Crystal record: KAl4O6I (P6/mmm)

KAl4O6I was built from KAs4O6I (P6/mmm) by replacing As by Al.

How was it computed?
The geometry is from PBEsol (our DFT code, 420 eV cutoff) under symmetry constraints. Single-point runs followed with the hybrid HSEsol (VASP). Values from the machine-learned potential MACE-MPA-0 follow a separate relaxation.

Computing times, on virtual CPUs of a shared Intel Xeon (Granite Rapids) server
Method | k-points | One run
PBEsol (our DFT code) | 5×5×3 | 24 s on 1 CPU
r2SCAN (our DFT code) | 5×5×3 | 89 s on 1 CPU
HSEsol (VASP) | 3×3×2 | not given
MACE-MPA-0 | n/a | under 1 s on 1 CPU
One run is the wall time to compute the 12-atom cell from scratch, at fixed geometry with those k-points, plus any analysis of its bands, orbitals and charges, which differs between methods.

A machine-learned potential finds that this structure, once disturbed, distorts and gains at least 227 meV per atom. Spin-orbit coupling is left out of the properties listed below, though the crystal holds I. The formation energy's elemental references include the I2 molecule.

What does the calculation predict?
Property | PBEsol | HSEsol | MACE-MPA-0
Band gap (eV) | 1.63 | 2.67 | n/a
Formation energy (eV/atom) | −2.244 | n/a | −2.416
Volume per atom (Å³) | 20.16 | n/a | 21.30
Harmonic-mean electron mass (m_e) | 0.339 | n/a | n/a
Highest TO phonon at Γ (cm⁻¹) | 1070 | n/a | 1046

In PBEsol the gap is indirect; the valence edge is mainly I p.

What is known of its stability?
At 0 K, PBEsol finds it unstable, with imaginary vibration at the zone centre (down to 90i cm⁻¹).

Where are the atoms?
The crystal is hexagonal (P6/mmm). Its primitive cell in fractional coordinates:
a, b, c = 5.755, 5.755, 8.436 Å; α, β, γ = 90°, 90°, 120°
O 0.5 0 0.3075
O 0.5 0.5 0.6925
O 0.5 0 0.6925
O 0 0.5 0.6925
O 0.5 0.5 0.3075
O 0 0.5 0.3075
K 0 0 0.5
Al 0.6667 0.3333 0.7226
Al 0.3333 0.6667 0.7226
Al 0.3333 0.6667 0.2774
Al 0.6667 0.3333 0.2774
I 0 0 0